Computed properties of Ti2Ni2InSb (I-42d)

The starting structure is a calculated one from the Open Quantum Materials Database.

How was it computed?
Our DFT code relaxed the cell in HSE06, with our DFT code's soft PAW datasets, plane waves to 420 eV, Gaussian smearing of 0.02 eV, and energies, forces and stresses corrected to twice the k-points along each axis by r2SCAN's change. A copy was also relaxed with r2SCAN (our DFT code) and the machine-learned potential PET-OMat-S.

Computing times, on virtual CPUs of a shared Intel Xeon server
Method | k-points | One run
HSE06 (our DFT code) | 4×4×4 | 6.1 min on 2 CPUs
HSE06 (VASP) | 3×3×3 | not given
r2SCAN (our DFT code) | 6×6×6 | 2.6 min on 4 CPUs
r2SCAN+rVV10 (our DFT code) | 6×6×6 | 3.4 min on 1 CPU
HSEsol (our DFT code) | 3×3×3 | 3 min on 2 CPUs
PET-OMat-S | n/a | under 1 s on 1 CPU
One run is the wall time to compute the 12-atom cell from scratch, at fixed geometry with those k-points, plus any analysis of its bands, orbitals and charges, which differs between methods. Semilocal runs correct the energies, forces and stresses of HSE06 (our DFT code), HSE06 (VASP) and HSEsol (our DFT code) for a coarse k-mesh, and a single run's time leaves them out.

The properties listed below are for a state with no moment on Ni. Spin-orbit coupling is left out of the properties listed below, though the crystal holds Sb.

Where are the atoms?
The crystal is tetragonal (I-42d). Its primitive cell in POSCAR format:
Ti2Ni2InSb
1.0
-2.9395 2.9395 5.8892
2.9395 -2.9395 5.8892
2.9395 2.9395 -5.8892
Ti Ni In Sb
4 4 2 2
Direct
0.9962 0.4962 0.5
0.5038 0.0038 0.5
0.7538 0.7538 0
0.2462 0.2462 0
0.6142 0.625 0.4892
0.375 0.8642 0.9892
0.1358 0.125 0.5108
0.875 0.3858 0.0108
0.75 0.25 0.5
0 0 0
0.25 0.75 0.5
0.5 0.5 0

What does the calculation predict?
Property | HSE06 | r2SCAN | PET-OMat-S
Band gap (eV) | 0.60 | 0.53 | n/a
Formation energy (eV/atom) | −0.558 | −0.553 | −0.464
Volume per atom (Å³) | 16.96 | 17.15 | 17.51
Bulk modulus (GPa) | n/a | n/a | 119
Harmonic-mean hole mass (m_e) | 0.79 | 0.90 | n/a

In HSE06 the gap is direct; the valence edge is mainly Ti d; the conduction edge is mainly Ti d and Ni d.

What is known of its stability?
At 0 K, PET-OMat-S finds no imaginary vibration at the zone centre.